Relaxed structures: SrPt3Si2

Films of SrPt3Si2 with (10-10) faces were cut to different thicknesses. Each has the bulk's composition, and bare surfaces. Indices refer to the conventional cell of the ordered crystal (P63/mmc). The in-plane lattice was held at the bulk's, and all atoms relaxed.

The (10-10) surface of SrPt3Si2 (P63/mmc), 3.6 Å film, relaxed in r2SCAN:
12
Lattice="4.1893 0 0 0 14.6621 0 0 0 15.4151" pbc="T T F"
Si 0 7.781 6.469
Si 0 14.212 6.469
Sr 2.095 10.997 6.651
Pt 0 2.071 7.269
Pt 0 5.26 7.269
Pt 2.095 0 7.708
Pt 2.095 7.331 7.708
Pt 0 9.402 8.146
Pt 0 12.591 8.146
Sr 2.095 3.666 8.764
Si 0 0.45 8.946
Si 0 6.881 8.946

The (10-10) surface of SrPt3Si2 (P63/mmc), 3.6 Å film, relaxed in PBEsol:
12
Lattice="4.1825 0 0 0 14.4308 0 0 0 15.4151" pbc="T T F"
Si 0 7.61 6.456
Si 0 14.037 6.456
Sr 2.091 10.823 6.59
Pt 0 2.086 7.329
Pt 0 5.129 7.329
Pt 2.091 0 7.708
Pt 2.091 7.215 7.708
Pt 0 9.301 8.086
Pt 0 12.345 8.086
Sr 2.091 3.608 8.825
Si 0 0.394 8.959
Si 0 6.821 8.959

The (10-10) surface of SrPt3Si2 (P63/mmc), 7.2 Å film, relaxed in r2SCAN:
24
Lattice="4.1893 0 0 0 14.6621 0 0 0 19.0377" pbc="T T F"
Pt 0 1.288 6.617
Pt 0 6.043 6.617
Si 0 8.429 6.648
Si 0 13.564 6.648
Sr 2.095 3.666 7.29
Pt 2.095 7.673 7.477
Pt 2.095 14.32 7.477
Sr 2.095 10.997 7.692
Si 0 1.353 8.884
Si 0 5.978 8.884
Pt 0 8.663 9.083
Pt 0 13.33 9.083
Pt 2.095 1.332 9.955
Pt 2.095 5.999 9.955
Si 2.095 8.684 10.154
Si 2.095 13.309 10.154
Sr 0 3.666 11.346
Pt 0 0.342 11.561
Pt 0 6.989 11.561
Sr 0 10.997 11.748
Si 2.095 1.098 12.39
Si 2.095 6.233 12.39
Pt 2.095 8.619 12.42
Pt 2.095 13.374 12.42

The (10-10) surface of SrPt3Si2 (P63/mmc), 7.2 Å film, relaxed in PBEsol:
24
Lattice="4.1825 0 0 0 14.4308 0 0 0 19.0377" pbc="T T F"
Pt 0 1.29 6.603
Pt 0 5.925 6.603
Si 0 8.299 6.648
Si 0 13.347 6.648
Sr 2.091 3.608 7.32
Pt 2.091 7.519 7.504
Pt 2.091 14.127 7.504
Sr 2.091 10.823 7.718
Si 0 1.302 8.879
Si 0 5.913 8.879
Pt 0 8.539 9.078
Pt 0 13.107 9.078
Pt 2.091 1.324 9.959
Pt 2.091 5.891 9.959
Si 2.091 8.518 10.158
Si 2.091 13.128 10.158
Sr 0 3.608 11.32
Pt 0 0.304 11.534
Pt 0 6.912 11.534
Sr 0 10.823 11.718
Si 2.091 1.083 12.39
Si 2.091 6.132 12.39
Pt 2.091 8.505 12.434
Pt 2.091 13.141 12.434

The (10-10) surface of SrPt3Si2 (P63/mmc), 10.9 Å film, relaxed in r2SCAN:
36
Lattice="4.1893 0 0 0 14.6621 0 0 0 22.6603" pbc="T T F"
Si 0 8.51 6.574
Si 0 13.483 6.574
Pt 0 1.2 6.866
Pt 0 6.131 6.866
Sr 2.095 3.666 7.186
Sr 2.095 10.997 7.384
Pt 2.095 7.79 7.515
Pt 2.095 14.203 7.515
Si 0 1.803 9.023
Si 0 5.528 9.023
Pt 0 8.839 8.979
Pt 0 13.154 8.979
Pt 2.095 1.396 10.1
Pt 2.095 5.935 10.1
Si 2.095 8.399 10.062
Si 2.095 13.594 10.062
Sr 0 10.997 11.147
Pt 0 0 11.33
Pt 0 7.331 11.33
Sr 0 3.666 11.513
Si 2.095 1.068 12.598
Si 2.095 6.263 12.598
Pt 2.095 8.727 12.561
Pt 2.095 13.266 12.561
Si 0 9.134 13.638
Si 0 12.859 13.638
Pt 0 1.508 13.681
Pt 0 5.823 13.681
Pt 2.095 0.459 15.145
Pt 2.095 6.872 15.145
Sr 2.095 3.666 15.276
Sr 2.095 10.997 15.474
Pt 0 8.532 15.795
Pt 0 13.462 15.795
Si 0 1.179 16.087
Si 0 6.152 16.087

The (10-10) surface of SrPt3Si2 (P63/mmc), 10.9 Å film, relaxed in PBEsol:
36
Lattice="4.1825 0 0 0 14.4308 0 0 0 22.6603" pbc="T T F"
Si 0 8.348 6.595
Si 0 13.298 6.595
Pt 0 1.224 6.774
Pt 0 5.992 6.774
Sr 2.091 3.608 7.282
Sr 2.091 10.823 7.505
Pt 2.091 7.589 7.567
Pt 2.091 14.057 7.567
Si 0 1.619 8.991
Si 0 5.596 8.991
Pt 0 8.702 8.99
Pt 0 12.944 8.99
Pt 2.091 1.329 10.08
Pt 2.091 5.886 10.08
Si 2.091 8.362 10.098
Si 2.091 13.284 10.098
Pt 0 0 11.33
Pt 0 7.215 11.33
Sr 0 10.823 11.27
Sr 0 3.608 11.39
Si 2.091 1.147 12.563
Si 2.091 6.069 12.563
Pt 2.091 8.545 12.58
Pt 2.091 13.101 12.58
Pt 0 1.486 13.671
Pt 0 5.729 13.671
Si 0 8.835 13.669
Si 0 12.811 13.669
Pt 2.091 0.374 15.093
Pt 2.091 6.842 15.093
Sr 2.091 3.608 15.156
Sr 2.091 10.823 15.378
Pt 0 8.439 15.886
Pt 0 13.207 15.886
Si 0 1.133 16.066
Si 0 6.083 16.066
